Relaxed structures: Fe2Pt3Ni3

Biaxial strain was applied to Fe2Pt3Ni3 in the (001) plane. Positive strain is tensile. The atoms and the rest of the lattice relaxed, so that the only stress is the imposed one.

Fe2Pt3Ni3 (P-4m2), spin-polarized, relaxed in PBEsol (VASP):
{"group": "P-4m2", "cell": {"a": 3.677, "c": 7.444}, "sites": [["Fe", "1a", 0, 0, 0], ["Fe", "1d", 0, 0, 0.5], ["Ni", "1c", 0.5, 0.5, 0.5], ["Ni", "2g", 0, 0.5, 0.7415], ["Pt", "1b", 0.5, 0.5, 0], ["Pt", "2g", 0, 0.5, 0.2622]]}

Fe2Pt3Ni3 (P-4m2), -1% biaxial strain in the (001) plane, spin-polarized, relaxed in PBEsol (VASP):
{"group": "P-4m2", "cell": {"a": 3.64, "c": 7.527}, "sites": [["Fe", "1a", 0, 0, 0], ["Fe", "1d", 0, 0, 0.5], ["Ni", "1c", 0.5, 0.5, 0.5], ["Ni", "2g", 0, 0.5, 0.7415], ["Pt", "1b", 0.5, 0.5, 0], ["Pt", "2g", 0, 0.5, 0.2619]]}

Fe2Pt3Ni3 (P-4m2), -2% biaxial strain in the (001) plane, spin-polarized, relaxed in PBEsol (VASP):
{"group": "P-4m2", "cell": {"a": 3.603, "c": 7.61}, "sites": [["Fe", "1a", 0, 0, 0], ["Fe", "1d", 0, 0, 0.5], ["Ni", "1c", 0.5, 0.5, 0.5], ["Ni", "2g", 0, 0.5, 0.7414], ["Pt", "1b", 0.5, 0.5, 0], ["Pt", "2g", 0, 0.5, 0.2618]]}

Fe2Pt3Ni3 (P-4m2), -3% biaxial strain in the (001) plane, spin-polarized, relaxed in PBEsol (VASP):
{"group": "P-4m2", "cell": {"a": 3.566, "c": 7.694}, "sites": [["Fe", "1a", 0, 0, 0], ["Fe", "1d", 0, 0, 0.5], ["Ni", "1c", 0.5, 0.5, 0.5], ["Ni", "2g", 0, 0.5, 0.7414], ["Pt", "1b", 0.5, 0.5, 0], ["Pt", "2g", 0, 0.5, 0.2616]]}

Fe2Pt3Ni3 (P-4m2), -3% biaxial strain in the (001) plane, other dimensions held, spin-polarized, relaxed in PBEsol (VASP):
{"group": "P-4m2", "cell": {"a": 3.566, "c": 7.444}, "sites": [["Fe", "1a", 0, 0, 0], ["Fe", "1d", 0, 0, 0.5], ["Ni", "1c", 0.5, 0.5, 0.5], ["Ni", "2g", 0, 0.5, 0.7408], ["Pt", "1b", 0.5, 0.5, 0], ["Pt", "2g", 0, 0.5, 0.2619]]}
